Relaxed structures: Ga3N2P

Biaxial strain was applied to Ga3N2P in the (0001) plane. Positive strain is tensile. Indices refer to the conventional cell of the ordered crystal (P3m1). The atoms and the rest of the lattice relaxed, so that the only stress is the imposed one.

Ga3N2P (P3m1), -1% biaxial strain in the (0001) plane, relaxed in PBEsol (Quantum ESPRESSO):
{"group": "P3m1", "cell": {"a": 3.352, "c": 16.953}, "sites": [["Ga", "1a", 0, 0, 0.1847], ["Ga", "1a", 0, 0, 0.4833], ["Ga", "1a", 0, 0, 0.8361], ["Ga", "1c", "2/3", "1/3", 0.0358], ["Ga", "1c", "2/3", "1/3", 0.3342], ["Ga", "1c", "2/3", "1/3", 0.6327], ["N", "1a", 0, 0, 0.3002], ["N", "1a", 0, 0, 0.5992], ["N", "1c", "2/3", "1/3", 0.1504], ["N", "1c", "2/3", "1/3", 0.4499], ["P", "1a", 0, 0, 0.9714], ["P", "1c", "2/3", "1/3", 0.772]]}

Ga3N2P (P3m1), -2% biaxial strain in the (0001) plane, relaxed in PBEsol (Quantum ESPRESSO):
{"group": "P3m1", "cell": {"a": 3.318, "c": 17.049}, "sites": [["Ga", "1a", 0, 0, 0.1851], ["Ga", "1a", 0, 0, 0.4836], ["Ga", "1a", 0, 0, 0.8367], ["Ga", "1c", "2/3", "1/3", 0.0364], ["Ga", "1c", "2/3", "1/3", 0.3345], ["Ga", "1c", "2/3", "1/3", 0.633], ["N", "1a", 0, 0, 0.2998], ["N", "1a", 0, 0, 0.5989], ["N", "1c", "2/3", "1/3", 0.1502], ["N", "1c", "2/3", "1/3", 0.4495], ["P", "1a", 0, 0, 0.971], ["P", "1c", "2/3", "1/3", 0.7714]]}

Ga3N2P (P3m1), -3% biaxial strain in the (0001) plane, relaxed in PBEsol (Quantum ESPRESSO):
{"group": "P3m1", "cell": {"a": 3.285, "c": 17.151}, "sites": [["Ga", "1a", 0, 0, 0.1855], ["Ga", "1a", 0, 0, 0.4838], ["Ga", "1a", 0, 0, 0.8372], ["Ga", "1c", "2/3", "1/3", 0.0371], ["Ga", "1c", "2/3", "1/3", 0.3348], ["Ga", "1c", "2/3", "1/3", 0.6332], ["N", "1a", 0, 0, 0.2996], ["N", "1a", 0, 0, 0.5984], ["N", "1c", "2/3", "1/3", 0.1501], ["N", "1c", "2/3", "1/3", 0.4491], ["P", "1a", 0, 0, 0.9706], ["P", "1c", "2/3", "1/3", 0.7706]]}

Ga3N2P (P3m1), -3% biaxial strain in the (0001) plane, other dimensions held, relaxed in PBEsol (Quantum ESPRESSO):
{"group": "P3m1", "cell": {"a": 3.285, "c": 16.864}, "sites": [["Ga", "1a", 0, 0, 0.1851], ["Ga", "1a", 0, 0, 0.4836], ["Ga", "1a", 0, 0, 0.8368], ["Ga", "1c", "2/3", "1/3", 0.0365], ["Ga", "1c", "2/3", "1/3", 0.3345], ["Ga", "1c", "2/3", "1/3", 0.6329], ["N", "1a", 0, 0, 0.3001], ["N", "1a", 0, 0, 0.599], ["N", "1c", "2/3", "1/3", 0.1505], ["N", "1c", "2/3", "1/3", 0.4497], ["P", "1a", 0, 0, 0.9705], ["P", "1c", "2/3", "1/3", 0.7707]]}
